Relaxed structures: SrTiF6

In SrTiF6, a fraction x of the Sr atoms was replaced by Ca. Every composition used one cell of 16 atoms with 2 of these sites, and the atoms and the lattice relaxed.

SrTiF6 (R-3m), relaxed in r2SCAN+D3(BJ)-ATM:
{"group": "R-3m", "cell": {"a": 7.137, "c": 6.964}, "sites": [["F", "18h", 0.0935, 0.5468, 0.3293], ["Sr", "3a", 0, 0, 0], ["Ti", "3b", 0, 0, 0.5]]}

SrCaTi2F12 (R-3m), unstable to distortion according to a learned potential, relaxed in PBEsol:
{"group": "R-3m", "cell": {"a": 7.04, "c": 13.883}, "sites": [["Ca", "3a", 0, 0, 0], ["F", "18h", 0.088, 0.544, 0.3483], ["F", "18h", 0.0929, 0.5465, 0.8217], ["Sr", "3b", 0, 0, 0.5], ["Ti", "6c", 0, 0, 0.24]]}

SrCaTi2F12 (R-3m), unstable to distortion according to a learned potential, relaxed in r2SCAN:
{"group": "R-3m", "cell": {"a": 7.045, "c": 13.895}, "sites": [["Ca", "3a", 0, 0, 0], ["F", "18h", 0.088, 0.544, 0.348], ["F", "18h", 0.0933, 0.5467, 0.822], ["Sr", "3b", 0, 0, 0.5], ["Ti", "6c", 0, 0, 0.2402]]}

SrCaTi2F12 (R-3m), unstable to distortion according to a learned potential, relaxed in r2SCAN+D3(BJ)-ATM:
{"group": "R-3m", "cell": {"a": 7.026, "c": 13.85}, "sites": [["Ca", "3a", 0, 0, 0], ["F", "18h", 0.0876, 0.5438, 0.3477], ["F", "18h", 0.0929, 0.5465, 0.8219], ["Sr", "3b", 0, 0, 0.5], ["Ti", "6c", 0, 0, 0.2403]]}

CaTiF6 (R-3m), relaxed in HSE06:
{"group": "R-3m", "cell": {"a": 7.004, "c": 6.95}, "sites": [["Ca", "3a", 0, 0, 0], ["F", "18h", 0.0901, 0.5451, 0.3292], ["Ti", "3b", 0, 0, 0.5]]}

CaTiF6 (R-3m), relaxed in PBEsol:
{"group": "R-3m", "cell": {"a": 6.95, "c": 6.888}, "sites": [["Ca", "3a", 0, 0, 0], ["F", "18h", 0.0874, 0.5437, 0.3309], ["Ti", "3b", 0, 0, 0.5]]}

CaTiF6 (R-3m), relaxed in r2SCAN:
{"group": "R-3m", "cell": {"a": 6.955, "c": 6.885}, "sites": [["Ca", "3a", 0, 0, 0], ["F", "18h", 0.0877, 0.5439, 0.3312], ["Ti", "3b", 0, 0, 0.5]]}

CaTiF6 (R-3m), relaxed in r2SCAN+D3(BJ)-ATM:
{"group": "R-3m", "cell": {"a": 6.936, "c": 6.865}, "sites": [["Ca", "3a", 0, 0, 0], ["F", "18h", 0.0873, 0.5436, 0.3316], ["Ti", "3b", 0, 0, 0.5]]}
